Computed properties of Ag4TaVP2O12 (Cm)

This crystal was modelled from Ag2VPO6 (C2/m) by replacing 50% of the V by Ta in an ordered pattern.

PBEsol: plane-wave DFT (VASP), gave the structure
HSE06: hybrid DFT (VASP), at the PBEsol geometry
PET-MAD-S 1.6: machine-learned potential, relaxed for itself

Computing times, on virtual CPUs of a shared Intel Xeon server
Method | k-points | One run
PBEsol (VASP) | 4×4×4 | 3.9 min on 2 CPUs
r2SCAN (VASP) | 4×4×4 | 3.5 min on 4 CPUs
PBE0 (VASP) | 2×2×2 | 4.8 min on 12 CPUs
HSE06 (VASP) | 2×2×2 | 6 min on 12 CPUs
PET-MAD-S 1.6 | n/a | under 1 s on 1 CPU
One run is the wall time to compute the 20-atom cell from scratch, at fixed geometry with those k-points, plus any analysis of its bands, orbitals and charges, which differs between methods.

The formation energy's elemental references include orthorhombic P.

Band gap (eV): PBEsol gives 1.34, HSE06 gives 2.74
Formation energy (eV/atom): PBEsol gives −1.756
Volume per atom (Å³): PBEsol gives 12.76, PET-MAD-S 1.6 gives 12.73

In PBEsol the gap is indirect; the valence edge is mainly Ag d and O p; the conduction edge is mainly V d. PBE0 typically makes a semiconductor's gap 0.5 eV too wide. The hybrid PBE0 in the program VASP disagrees on the band gap, giving 3.48 eV.

At 0 K, PET-MAD-S 1.6 finds a vibration that is very soft or unstable.

The crystal is monoclinic (Cm). Its primitive cell in extended XYZ format, in Å:
20
Lattice="0.2839 -3.19 -6.4084 0.2839 3.19 -6.4084 6.2457 0 -0.0447" pbc="T T T"
O 5.602 0 -1.349
O 1.256 0 -11.535
O 4.307 0 -3.525
O 2.525 0 -9.332
O 1.28 0 -4.027
O 5.349 0 -8.833
O 4.667 0 -6.245
O 2.139 0 -6.798
O 3.683 -1.933 -7.931
O 3.179 1.963 -4.931
O 3.179 -1.963 -4.931
O 3.683 1.933 -7.931
P 4.193 0 -1.953
P 2.637 0 -10.877
Ta 2.782 0 -5.048
V 4.027 0 -7.841
Ag 1.079 -1.588 -8.216
Ag 5.744 1.626 -4.549
Ag 5.744 -1.626 -4.549
Ag 1.079 1.588 -8.216